Relaxed structures: Ca2TaIr4Ga3

In Ca2TaIr4Ga3, one Ga atom in 9 (4-fold site) was replaced by Si or Hg. All runs used one cell of 30 atoms, in which the atoms and the lattice relaxed.

Ca2TaIr4Ga3 (C222), relaxed in r2SCAN (VASP):
{"group": "C222", "cell": {"a": 5.892, "b": 5.894, "c": 10.76}, "sites": [["Ca", "4k", 0.25, 0.25, 0.7268], ["Ga", "2b", 0, 0.5, 0], ["Ga", "4k", 0.25, 0.25, 0.3742], ["Ir", "2c", 0, 0.5, 0.5], ["Ir", "2d", 0, 0, 0.5], ["Ir", "4k", 0.25, 0.25, 0.1376], ["Ta", "2a", 0, 0, 0]]}

Ca2TaIr4Ga3 (started in C222), relaxed in PBEsol (VASP) (doubtful: it relaxed to a cell whose proportions differ from the given one's by over 8%):
{"group": "P-4m2", "cell": {"a": 4.11, "c": 10.846}, "sites": [["Ca", "2g", 0, 0.5, 0.7287], ["Ga", "1b", 0.5, 0.5, 0], ["Ga", "2g", 0, 0.5, 0.3713], ["Ir", "1c", 0.5, 0.5, 0.5], ["Ir", "1d", 0, 0, 0.5], ["Ir", "2g", 0, 0.5, 0.1386], ["Ta", "1a", 0, 0, 0]]}

Ca2TaIr4Ga3 (C222), relaxed in vdW-DF2 (VASP):
{"group": "C222", "cell": {"a": 6.119, "b": 6.129, "c": 10.937}, "sites": [["Ca", "4k", 0.25, 0.25, 0.7226], ["Ga", "2b", 0, 0.5, 0], ["Ga", "4k", 0.25, 0.25, 0.3738], ["Ir", "2c", 0, 0.5, 0.5], ["Ir", "2d", 0, 0, 0.5], ["Ir", "4k", 0.25, 0.25, 0.1359], ["Ta", "2a", 0, 0, 0]]}

Si substituting for Ga (4-fold site) in Ca2TaIr4Ga3 (C222), 1 in 9, relaxed in r2SCAN (VASP):
{"group": "C222", "cell": {"a": 5.878, "b": 17.624, "c": 10.768}, "sites": [["Ca", "4k", 0.25, 0.25, 0.7282], ["Ca", "8l", 0.2465, 0.0839, 0.2743], ["Ga", "4g", 0, 0.1654, 0], ["Ga", "4k", 0.25, 0.25, 0.3735], ["Ga", "8l", 0.2491, 0.4166, 0.627], ["Ir", "2c", 0, 0.5, 0.5], ["Ir", "2d", 0, 0, 0.5], ["Ir", "4h", 0, 0.1666, 0.5], ["Ir", "4h", 0, 0.3333, 0.5], ["Ir", "4k", 0.25, 0.25, 0.1373], ["Ir", "8l", 0.2367, 0.4211, 0.8648], ["Si", "2b", 0, 0.5, 0], ["Ta", "2a", 0, 0, 0], ["Ta", "4g", 0, 0.3335, 0]]}

Si substituting for Ga (4-fold site) in Ca2TaIr4Ga3 (C222), 1 in 9, relaxed in PBEsol (VASP) (doubtful: it relaxed to a cell whose proportions differ from the given one's by over 8%):
{"group": "C222", "cell": {"a": 5.805, "b": 17.409, "c": 10.831}, "sites": [["Ca", "4k", 0.25, 0.25, 0.7298], ["Ca", "8l", 0.246, 0.0841, 0.2728], ["Ga", "4g", 0, 0.1653, 0], ["Ga", "4k", 0.25, 0.25, 0.3711], ["Ga", "8l", 0.2489, 0.4167, 0.6298], ["Ir", "2c", 0, 0.5, 0.5], ["Ir", "2d", 0, 0, 0.5], ["Ir", "4h", 0, 0.1664, 0.5], ["Ir", "4h", 0, 0.3334, 0.5], ["Ir", "4k", 0.25, 0.25, 0.1382], ["Ir", "8l", 0.2362, 0.4212, 0.8641], ["Si", "2b", 0, 0.5, 0], ["Ta", "2a", 0, 0, 0], ["Ta", "4g", 0, 0.3333, 0]]}

Si substituting for Ga (4-fold site) in Ca2TaIr4Ga3 (C222), 1 in 9, relaxed in vdW-DF2 (VASP):
{"group": "C222", "cell": {"a": 6.101, "b": 18.274, "c": 10.966}, "sites": [["Ca", "4k", 0.25, 0.25, 0.7237], ["Ca", "8l", 0.2476, 0.0837, 0.2784], ["Ga", "4g", 0, 0.1652, 0], ["Ga", "4k", 0.25, 0.25, 0.3732], ["Ga", "8l", 0.2495, 0.4166, 0.6279], ["Ir", "2c", 0, 0.5, 0.5], ["Ir", "2d", 0, 0, 0.5], ["Ir", "4h", 0, 0.1665, 0.5], ["Ir", "4h", 0, 0.3335, 0.5], ["Ir", "4k", 0.25, 0.25, 0.1358], ["Ir", "8l", 0.2357, 0.4214, 0.8665], ["Si", "2b", 0, 0.5, 0], ["Ta", "2a", 0, 0, 0], ["Ta", "4g", 0, 0.3336, 0]]}

Hg substituting for Ga (4-fold site) in Ca2TaIr4Ga3 (C222), 1 in 9, relaxed in r2SCAN (VASP):
{"group": "C222", "cell": {"a": 5.918, "b": 17.756, "c": 10.784}, "sites": [["Ca", "4k", 0.25, 0.25, 0.7252], ["Ca", "8l", 0.2466, 0.4171, 0.2731], ["Ga", "4g", 0, 0.169, 0], ["Ga", "4k", 0.25, 0.25, 0.3739], ["Ga", "8l", 0.2481, 0.0838, 0.6234], ["Hg", "2b", 0, 0.5, 0], ["Ir", "2c", 0, 0.5, 0.5], ["Ir", "2d", 0, 0, 0.5], ["Ir", "4h", 0, 0.1676, 0.5], ["Ir", "4h", 0, 0.3329, 0.5], ["Ir", "4k", 0.25, 0.25, 0.1374], ["Ir", "8l", 0.2305, 0.0895, 0.8573], ["Ta", "2a", 0, 0, 0], ["Ta", "4g", 0, 0.3329, 0]]}

Hg substituting for Ga (4-fold site) in Ca2TaIr4Ga3 (C222), 1 in 9, relaxed in PBEsol (VASP) (doubtful: it relaxed to a cell whose proportions differ from the given one's by over 8%):
{"group": "C222", "cell": {"a": 5.826, "b": 17.482, "c": 10.897}, "sites": [["Ca", "4k", 0.25, 0.25, 0.7272], ["Ca", "8l", 0.2455, 0.4175, 0.2705], ["Ga", "4g", 0, 0.169, 0], ["Ga", "4k", 0.25, 0.25, 0.3705], ["Ga", "8l", 0.2479, 0.0838, 0.6265], ["Hg", "2b", 0, 0.5, 0], ["Ir", "2c", 0, 0.5, 0.5], ["Ir", "2d", 0, 0, 0.5], ["Ir", "4h", 0, 0.1678, 0.5], ["Ir", "4h", 0, 0.3328, 0.5], ["Ir", "4k", 0.25, 0.25, 0.1384], ["Ir", "8l", 0.23, 0.0896, 0.8562], ["Ta", "2a", 0, 0, 0], ["Ta", "4g", 0, 0.3332, 0]]}

Hg substituting for Ga (4-fold site) in Ca2TaIr4Ga3 (C222), 1 in 9, relaxed in vdW-DF2 (VASP):
{"group": "C222", "cell": {"a": 6.159, "b": 18.464, "c": 10.956}, "sites": [["Ca", "4k", 0.25, 0.25, 0.7212], ["Ca", "8l", 0.2487, 0.4165, 0.2775], ["Ga", "4g", 0, 0.1695, 0], ["Ga", "4k", 0.25, 0.25, 0.3736], ["Ga", "8l", 0.2486, 0.0837, 0.6236], ["Hg", "2b", 0, 0.5, 0], ["Ir", "2c", 0, 0.5, 0.5], ["Ir", "2d", 0, 0, 0.5], ["Ir", "4h", 0, 0.1676, 0.5], ["Ir", "4h", 0, 0.3329, 0.5], ["Ir", "4k", 0.25, 0.25, 0.1359], ["Ir", "8l", 0.2295, 0.0898, 0.859], ["Ta", "2a", 0, 0, 0], ["Ta", "4g", 0, 0.3327, 0]]}
